Relaxed structures: Pd7AuAl8

In Pd7AuAl8, every Au atom was replaced by Ni or Ag. Each began in the structure of Pd7AuAl8, and the atoms and the lattice relaxed within its symmetry.

Pd7AuAl8 (Cm), relaxed in SG4 (VASP):
{"group": "Cm", "cell": {"a": 12.143, "b": 6.113, "c": 8.944, "beta": 132.68}, "sites": [["Al", "2a", 0.0015, 0.5, 0.4372], ["Al", "2a", 0.0053, 0, 0.4477], ["Al", "2a", 0.0577, 0, 0.0516], ["Al", "2a", 0.0602, 0.5, 0.0601], ["Al", "4b", 0.1956, 0.2451, 0.9512], ["Al", "4b", 0.2416, 0.2553, 0.5512], ["Au", "2a", 0.4669, 0, 0.6912], ["Pd", "2a", 0.2748, 0.5, 0.8082], ["Pd", "2a", 0.2758, 0, 0.8081], ["Pd", "2a", 0.4667, 0.5, 0.6917], ["Pd", "4b", 0.2832, 0.2507, 0.309], ["Pd", "4b", 0.4751, 0.254, 0.1907]]}

NiPd7Al8 (Cm), relaxed in PBEsol (VASP):
{"group": "Cm", "cell": {"a": 12.137, "b": 5.992, "c": 8.888, "beta": 132.87}, "sites": [["Al", "2a", 0.4414, 0, 0.4459], ["Al", "2a", 0.45, 0.5, 0.4578], ["Al", "2a", 0.4887, 0, 0.0414], ["Al", "2a", 0.4955, 0.5, 0.0533], ["Al", "4b", 0.2539, 0.2417, 0.9418], ["Al", "4b", 0.3064, 0.2438, 0.5567], ["Ni", "2a", 0.2248, 0, 0.6907], ["Pd", "2a", 0.0317, 0, 0.8087], ["Pd", "2a", 0.036, 0.5, 0.8079], ["Pd", "2a", 0.224, 0.5, 0.6915], ["Pd", "4b", 0.0258, 0.2481, 0.3098], ["Pd", "4b", 0.2179, 0.2536, 0.1932]]}

NiPd7Al8 (Cm), relaxed in SG4 (VASP):
{"group": "Cm", "cell": {"a": 12.21, "b": 5.914, "c": 8.929, "beta": 132.97}, "sites": [["Al", "2a", 0.2555, 0.5, 0.9483], ["Al", "2a", 0.2624, 0, 0.9609], ["Al", "2a", 0.299, 0.5, 0.5399], ["Al", "2a", 0.3074, 0, 0.5515], ["Al", "4b", 0.4446, 0.2443, 0.4457], ["Al", "4b", 0.4952, 0.2419, 0.0563], ["Ni", "2a", 0.0254, 0.5, 0.3101], ["Pd", "2a", 0.026, 0, 0.3087], ["Pd", "2a", 0.2139, 0, 0.192], ["Pd", "2a", 0.2182, 0.5, 0.1905], ["Pd", "4b", 0.0323, 0.2468, 0.8072], ["Pd", "4b", 0.2241, 0.2516, 0.6899]]}

AgPd7Al8 (Cm), relaxed in PBEsol (VASP):
{"group": "Cm", "cell": {"a": 12.164, "b": 6.117, "c": 8.958, "beta": 132.71}, "sites": [["Ag", "2a", 0.2842, 0.5, 0.3112], ["Al", "2a", 0.1884, 0.5, 0.936], ["Al", "2a", 0.1925, 0, 0.9496], ["Al", "2a", 0.2452, 0, 0.5518], ["Al", "2a", 0.2505, 0.5, 0.5681], ["Al", "4b", 0.0094, 0.2574, 0.4493], ["Al", "4b", 0.0529, 0.2449, 0.0472], ["Pd", "2a", 0.2822, 0, 0.3063], ["Pd", "2a", 0.4732, 0.5, 0.1936], ["Pd", "2a", 0.478, 0, 0.1932], ["Pd", "4b", 0.2748, 0.2438, 0.8101], ["Pd", "4b", 0.4658, 0.2501, 0.6885]]}

AgPd7Al8 (Cm), relaxed in SG4 (VASP):
{"group": "Cm", "cell": {"a": 12.223, "b": 6.035, "c": 9.001, "beta": 132.75}, "sites": [["Ag", "2a", 0.0276, 0.5, 0.3116], ["Al", "2a", 0.2497, 0, 0.9394], ["Al", "2a", 0.2582, 0.5, 0.9516], ["Al", "2a", 0.306, 0, 0.5504], ["Al", "2a", 0.3166, 0.5, 0.5661], ["Al", "4b", 0.4407, 0.2568, 0.451], ["Al", "4b", 0.4928, 0.2545, 0.0446], ["Pd", "2a", 0.0242, 0, 0.3064], ["Pd", "2a", 0.2154, 0.5, 0.193], ["Pd", "2a", 0.2195, 0, 0.1933], ["Pd", "4b", 0.0358, 0.2554, 0.8107], ["Pd", "4b", 0.2221, 0.2499, 0.6878]]}
